Relaxed structures: Ga3As2Sb

In Ga3As2Sb, one As atom in 12 (site 2 of 2) was replaced by Ge or Te. All runs used one cell of 36 atoms, in which the atoms and the lattice relaxed.

Ga3As2Sb (P31m), relaxed in HSE06:
{"group": "P31m", "cell": {"a": 7.126, "c": 6.783}, "sites": [["As", "1a", 0, 0, 0.374], ["As", "3c", 0, 0.6716, 0.8741], ["Ga", "1a", 0, 0, 0.0055], ["Ga", "2b", "1/3", "2/3", 0.9833], ["Ga", "3c", 0, 0.684, 0.5096], ["Sb", "2b", "1/3", "2/3", 0.3735]]}

Ge substituting for As (site 2 of 2) in Ga3As2Sb (P31m), 1 in 12, relaxed in r2SCAN:
36
Lattice="-3.5587 6.1639 6.7716 -3.5337 -6.1535 6.7753 7.0959 -0.0165 6.7753" pbc="T T T"
As -0.006 0.011 2.539
As -2.387 -4.138 5.928
As 1.171 -2.027 5.92
As -2.339 0.001 5.933
As 4.777 -0.001 5.928
As 1.169 2.026 5.933
Ge -2.392 4.143 5.922
Ga 0.001 -0.001 6.801
Ga -3.531 6.116 6.804
Sb 0.005 -4.113 9.299
Sb -3.558 -2.055 9.289
Sb 3.559 -2.061 9.299
As 0.002 -0.004 9.304
Sb -3.552 2.045 9.291
Sb 3.558 2.054 9.289
Sb 0.005 4.099 9.291
Ga -2.424 -4.205 10.247
Ga 1.127 -1.952 10.231
Ga -2.248 0.002 10.241
Ga 4.854 -0.003 10.247
Ga 1.122 1.948 10.241
Ga -2.437 4.22 10.225
As 1.171 -2.028 12.697
As -2.329 -0.007 12.701
As 1.17 2.013 12.701
Ga 0.01 -4.124 13.425
Ga -3.584 -2.061 13.415
Ga 3.566 -2.071 13.425
Ga -3.555 2.05 13.421
Ga 3.577 2.073 13.415
Ga 0.002 4.104 13.421
Ga -0.002 0.003 13.57
As 0.006 -0.011 16.056
Ga -2.232 0.002 17.013
Ga 1.114 1.934 17.013
Ga 1.115 -1.931 17.053

Ge substituting for As (site 2 of 2) in Ga3As2Sb (P31m), 1 in 12, relaxed in PBEsol:
36
Lattice="-3.5501 6.149 6.7486 -3.5251 -6.139 6.7526 7.0791 -0.0167 6.7526" pbc="T T T"
As -0.007 0.012 2.528
As -2.382 -4.13 5.912
As 1.168 -2.023 5.902
As -2.334 0.001 5.917
As 4.768 -0.002 5.912
As 1.166 2.022 5.917
Ge -2.386 4.132 5.905
Ga 0.001 -0.002 6.778
Ga -3.523 6.102 6.783
Sb 0.005 -4.104 9.268
Sb 3.551 -2.056 9.268
Sb -3.551 -2.05 9.257
As 0.003 -0.004 9.27
Sb -3.544 2.04 9.259
Sb 3.55 2.05 9.257
Sb 0.006 4.089 9.259
Ga -2.419 -4.194 10.214
Ga 1.125 -1.948 10.196
Ga -2.243 0.001 10.206
Ga 4.841 -0.002 10.214
Ga 1.121 1.943 10.206
Ga -2.431 4.21 10.188
As 1.169 -2.024 12.658
As -2.324 -0.008 12.661
As 1.169 2.008 12.661
Ga 0.011 -4.115 13.378
Ga -3.573 -2.056 13.368
Ga 3.559 -2.067 13.378
Ga -3.546 2.044 13.373
Ga 3.567 2.066 13.368
Ga 0.003 4.093 13.373
Ga -0.002 0.003 13.522
As 0.006 -0.011 15.998
Ga 1.111 -1.925 16.994
Ga -2.227 0.002 16.956
Ga 1.112 1.929 16.956

Ge substituting for As (site 2 of 2) in Ga3As2Sb (P31m), 1 in 12, relaxed in HSE06:
36
Lattice="-3.5617 6.169 6.802 -3.5428 -6.1653 6.8085 7.1107 -0.0145 6.8085" pbc="T T T"
As -0.005 0.008 2.549
As 1.173 -2.032 5.949
Ge -2.394 4.146 5.944
As -2.393 -4.146 5.955
As -2.343 -0.001 5.958
As 4.787 -0.001 5.955
As 1.173 2.028 5.958
Ga 0.001 -0.003 6.833
Ga -3.536 6.124 6.839
Sb 0.004 -4.122 9.34
Sb -3.565 -2.061 9.327
Sb 3.567 -2.065 9.34
As 0.003 -0.005 9.343
Sb -3.558 2.043 9.334
Sb 3.567 2.057 9.327
Sb 0.01 4.102 9.334
Ga -2.431 -4.211 10.301
Ga 1.13 -1.957 10.285
Ga -2.252 -0.005 10.294
Ga 4.862 -0.001 10.301
Ga 1.131 1.948 10.294
Ga -2.436 4.219 10.279
As 1.174 -2.033 12.755
As -2.331 -0.013 12.759
As 1.177 2.012 12.759
Ga 0.009 -4.132 13.492
Ga -3.589 -2.066 13.485
Ga 3.574 -2.074 13.492
Ga -3.559 2.047 13.485
Ga 3.584 2.075 13.485
Ga 0.007 4.106 13.485
Ga -0.002 0.003 13.634
As 0.007 -0.012 16.125
Ga 1.118 -1.936 17.135
Ga -2.235 -0.003 17.099
Ga 1.12 1.934 17.099

Te substituting for As (site 2 of 2) in Ga3As2Sb (P31m), 1 in 12, relaxed in r2SCAN:
36
Lattice="-3.5908 6.2194 6.7825 -3.5939 -6.2216 6.7829 7.185 0.0016 6.7829" pbc="T T T"
As -0.012 0.021 2.568
As -2.4 -4.155 5.931
As 1.176 -2.037 5.923
As -2.334 -0.035 5.935
As 4.799 0.001 5.931
As 1.198 2.004 5.935
Te -2.41 4.174 5.945
Ga 0.009 -0.016 6.829
Sb -0.002 -4.14 9.323
Sb -3.554 -2.075 9.298
Sb 3.586 -2.069 9.323
As 0.004 -0.006 9.326
Sb 3.574 2.04 9.298
Sb -3.599 2.065 9.349
Sb 0.011 4.149 9.349
Ga -2.257 -0.002 10.242
Ga 1.13 1.953 10.242
Ga -2.462 4.265 10.227
Ga -2.45 -4.252 10.251
Ga 1.134 -1.964 10.255
Ga 4.907 -0.004 10.251
As 1.178 -2.041 12.73
As -2.337 0.027 12.711
As 1.145 2.037 12.711
Ga 0.002 -4.151 13.42
Ga 3.594 -2.077 13.42
Ga -3.364 -2.079 13.501
Ga 3.483 1.874 13.501
Ga -3.587 2.087 13.451
Ga -0.014 4.15 13.451
Ga 0 0 13.573
Ga 3.478 -6.023 13.665
As -0.018 0.031 16.081
Ga 1.136 -1.967 16.802
Ga -2.27 0.013 17.028
Ga 1.124 1.972 17.028

Te substituting for As (site 2 of 2) in Ga3As2Sb (P31m), 1 in 12, relaxed in PBEsol:
36
Lattice="-3.5862 6.2115 6.7555 -3.5899 -6.2136 6.7554 7.1761 0.0022 6.7554" pbc="T T T"
As -0.012 0.02 2.558
As -2.394 -4.146 5.91
As 1.176 -2.036 5.9
As -2.332 -0.038 5.912
As 4.788 0 5.91
As 1.199 2.001 5.912
Te -2.405 4.166 5.925
Ga 0.007 -0.013 6.8
Sb 0 -4.133 9.287
Sb -3.549 -2.07 9.264
Sb 3.58 -2.066 9.287
As 0.004 -0.006 9.288
Sb 3.567 2.038 9.264
Sb -3.594 2.062 9.315
Sb 0.011 4.143 9.315
Ga -2.447 -4.245 10.203
Ga 1.132 -1.961 10.214
Ga -2.254 0 10.197
Ga 4.9 -0.003 10.203
Ga 1.127 1.952 10.197
Ga -2.458 4.257 10.177
As 1.177 -2.039 12.687
As -2.334 0.032 12.662
As 1.14 2.037 12.662
Ga 0 -4.143 13.367
Ga -3.365 -2.076 13.444
Ga 3.588 -2.072 13.367
Ga 3.48 1.876 13.444
Ga -3.581 2.082 13.396
Ga -0.012 4.143 13.396
Ga -0.001 0.001 13.523
Ga 3.478 -6.024 13.604
As -0.02 0.034 16.02
Ga 1.134 -1.965 16.733
Ga -2.27 0.012 16.955
Ga 1.125 1.971 16.955

Te substituting for As (site 2 of 2) in Ga3As2Sb (P31m), 1 in 12, relaxed in HSE06:
36
Lattice="-3.6015 6.238 6.7966 -3.5973 -6.2319 6.7933 7.1957 -0.0006 6.7933" pbc="T T T"
As -0.012 0.02 2.578
As -2.407 -4.159 5.94
As 1.18 -2.043 5.928
As -2.349 -0.033 5.943
As 4.805 0.005 5.94
As 1.203 2.018 5.943
Te -2.417 4.186 5.953
Ga 0.009 -0.016 6.835
Sb 0.001 -4.147 9.338
Sb -3.563 -2.074 9.315
Sb 3.591 -2.075 9.338
As 0.002 -0.004 9.343
Sb 3.577 2.049 9.315
Sb -3.607 2.073 9.371
Sb 0.009 4.16 9.371
Ga -2.468 4.276 10.244
Ga -2.45 -4.252 10.263
Ga 1.136 -1.968 10.267
Ga -2.264 0 10.259
Ga 4.908 -0.004 10.263
Ga 1.132 1.961 10.259
As 1.179 -2.043 12.744
As -2.346 0.029 12.734
As 1.148 2.047 12.734
Ga 0.004 -4.154 13.447
Ga 3.595 -2.08 13.447
Ga -3.376 -2.079 13.531
Ga 3.489 1.884 13.531
Ga -3.595 2.098 13.474
Ga -0.019 4.163 13.474
Ga -0.002 0.003 13.598
Ga 3.492 -6.049 13.686
As -0.021 0.037 16.11
Ga 1.135 -1.966 16.838
Ga -2.279 0.019 17.054
Ga 1.123 1.984 17.054
